Relaxed structures: MnFe5CoGe

The Mn and Fe atoms of MnFe5CoGe were arranged in different patterns on the sites that they share. All patterns used one cell of 16 atoms with 12 of these sites, and the atoms and the lattice relaxed.

MnFe5CoGe (Pm), spin-polarized, relaxed in PBEsol:
{"group": "Pm", "cell": {"a": 6.884, "b": 3.975, "c": 6.908, "beta": 109.41}, "sites": [["Co", "1a", 0.0001, 0, 0.9991], ["Co", "1b", 0.4999, 0.5, 0.001], ["Fe", "1a", 0.1212, 0, 0.3663], ["Fe", "1a", 0.3732, 0, 0.1189], ["Fe", "1a", 0.6273, 0, 0.8817], ["Fe", "1a", 0.7511, 0, 0.25], ["Fe", "1a", 0.8763, 0, 0.6311], ["Fe", "1b", 0.1273, 0.5, 0.8815], ["Fe", "1b", 0.2487, 0.5, 0.2503], ["Fe", "1b", 0.379, 0.5, 0.6336], ["Fe", "1b", 0.7502, 0.5, 0.7501], ["Fe", "1b", 0.8727, 0.5, 0.1189], ["Ge", "1a", 0.4974, 0, 0.5013], ["Ge", "1b", 0.0038, 0.5, 0.503], ["Mn", "1a", 0.249, 0, 0.7465], ["Mn", "1b", 0.6228, 0.5, 0.3666]]}

MnFe5CoGe (P2/m), P2/m order with 32% unlike pairs, spin-polarized, relaxed in r2SCAN:
{"group": "P2/m", "cell": {"a": 7.061, "b": 4.064, "c": 7.082, "beta": 109.59}, "sites": [["Co", "1a", 0, 0, 0], ["Co", "1e", 0.5, 0.5, 0], ["Fe", "2m", 0.1237, 0, 0.3665], ["Fe", "2m", 0.2422, 0, 0.7472], ["Fe", "2m", 0.3735, 0, 0.1173], ["Fe", "2n", 0.1285, 0.5, 0.883], ["Fe", "2n", 0.2442, 0.5, 0.2482], ["Ge", "1f", 0, 0.5, 0.5], ["Ge", "1g", 0.5, 0, 0.5], ["Mn", "2n", 0.3781, 0.5, 0.6326]]}

MnFe5CoGe (P2/m), P2/m order with 29% unlike pairs, spin-polarized, relaxed in PBEsol:
{"group": "P2/m", "cell": {"a": 6.864, "b": 3.969, "c": 6.901, "beta": 109.22}, "sites": [["Co", "1a", 0, 0, 0], ["Co", "1e", 0.5, 0.5, 0], ["Fe", "2m", 0.122, 0, 0.3666], ["Fe", "2m", 0.25, 0, 0.7493], ["Fe", "2m", 0.3725, 0, 0.1187], ["Fe", "2n", 0.1277, 0.5, 0.8821], ["Fe", "2n", 0.3785, 0.5, 0.6335], ["Ge", "1f", 0, 0.5, 0.5], ["Ge", "1g", 0.5, 0, 0.5], ["Mn", "2n", 0.2505, 0.5, 0.2539]]}

MnFe5CoGe (P2/m), P2/m order with 29% unlike pairs, spin-polarized, relaxed in r2SCAN (doubtful):
{"group": "P2/m", "cell": {"a": 7.045, "b": 4.047, "c": 7.088, "beta": 109.66}, "sites": [["Co", "1a", 0, 0, 0], ["Co", "1e", 0.5, 0.5, 0], ["Fe", "2m", 0.12, 0, 0.3682], ["Fe", "2m", 0.2477, 0, 0.7448], ["Fe", "2m", 0.3734, 0, 0.116], ["Fe", "2n", 0.128, 0.5, 0.8832], ["Fe", "2n", 0.376, 0.5, 0.6391], ["Ge", "1f", 0, 0.5, 0.5], ["Ge", "1g", 0.5, 0, 0.5], ["Mn", "2n", 0.2548, 0.5, 0.2615]]}

MnFe5CoGe (Cm), spin-polarized, relaxed in PBEsol:
{"group": "Cm", "cell": {"a": 6.882, "b": 3.967, "c": 6.917, "beta": 109.52}, "sites": [["Co", "2a", 0.0005, 0, 0.9999], ["Fe", "2a", 0.1227, 0, 0.3663], ["Fe", "2a", 0.128, 0.5, 0.8825], ["Fe", "2a", 0.251, 0.5, 0.251], ["Fe", "2a", 0.3736, 0, 0.1191], ["Fe", "2a", 0.3786, 0.5, 0.6341], ["Ge", "2a", 0.0018, 0.5, 0.5036], ["Mn", "2a", 0.2487, 0, 0.7449]]}

MnFe5CoGe (Cm), spin-polarized, relaxed in r2SCAN (doubtful):
{"group": "Cm", "cell": {"a": 7.028, "b": 4.049, "c": 7.079, "beta": 109.42}, "sites": [["Co", "2a", 0.4997, 0.5, 0.9975], ["Fe", "2a", 0.1203, 0, 0.359], ["Fe", "2a", 0.1299, 0.5, 0.8884], ["Fe", "2a", 0.253, 0.5, 0.2568], ["Fe", "2a", 0.3743, 0, 0.1208], ["Fe", "2a", 0.3769, 0.5, 0.6294], ["Ge", "2a", 0.0036, 0.5, 0.5091], ["Mn", "2a", 0.2473, 0, 0.7406]]}
